Relaxed structures: CaMg4Y

Biaxial strain was applied to CaMg4Y in the (0001) plane. Positive strain is tensile. The atoms and the rest of the lattice relaxed, so that the only stress is the imposed one.

CaMg4Y (P-6m2), -1.6% biaxial strain in the (0001) plane, relaxed in PBEsol (Quantum ESPRESSO):
{"group": "P-6m2", "cell": {"a": 5.997, "c": 9.911}, "sites": [["Ca", "2g", 0, 0, 0.3101], ["Mg", "2h", "1/3", "2/3", 0.251], ["Mg", "3j", 0.1646, 0.3291, 0], ["Mg", "3k", 0.5045, 0.009, 0.5], ["Y", "2i", "2/3", "1/3", 0.1808]]}

CaMg4Y (P-6m2), -0.8% biaxial strain in the (0001) plane, relaxed in PBEsol (Quantum ESPRESSO):
{"group": "P-6m2", "cell": {"a": 6.045, "c": 9.866}, "sites": [["Ca", "2g", 0, 0, 0.3101], ["Mg", "2h", "1/3", "2/3", 0.2512], ["Mg", "3j", 0.1645, 0.329, 0], ["Mg", "3k", 0.5048, 0.0097, 0.5], ["Y", "2i", "2/3", "1/3", 0.1811]]}

CaMg4Y (P-6m2), +0.8% biaxial strain in the (0001) plane, relaxed in PBEsol (Quantum ESPRESSO):
{"group": "P-6m2", "cell": {"a": 6.143, "c": 9.775}, "sites": [["Ca", "2g", 0, 0, 0.31], ["Mg", "2h", "1/3", "2/3", 0.2516], ["Mg", "3j", 0.1643, 0.3285, 0], ["Mg", "3k", 0.5055, 0.0111, 0.5], ["Y", "2i", "2/3", "1/3", 0.1811]]}

CaMg4Y (P-6m2), +1.6% biaxial strain in the (0001) plane, relaxed in PBEsol (Quantum ESPRESSO):
{"group": "P-6m2", "cell": {"a": 6.192, "c": 9.729}, "sites": [["Ca", "2g", 0, 0, 0.3098], ["Mg", "2h", "1/3", "2/3", 0.2517], ["Mg", "3j", 0.1642, 0.3284, 0], ["Mg", "3k", 0.5059, 0.0117, 0.5], ["Y", "2i", "2/3", "1/3", 0.1811]]}

CaMg4Y (P-6m2), +1.6% biaxial strain in the (0001) plane, other dimensions held, relaxed in PBEsol (Quantum ESPRESSO):
{"group": "P-6m2", "cell": {"a": 6.192, "c": 9.82}, "sites": [["Ca", "2g", 0, 0, 0.3098], ["Mg", "2h", "1/3", "2/3", 0.2516], ["Mg", "3j", 0.1643, 0.3287, 0], ["Mg", "3k", 0.5057, 0.0114, 0.5], ["Y", "2i", "2/3", "1/3", 0.181]]}
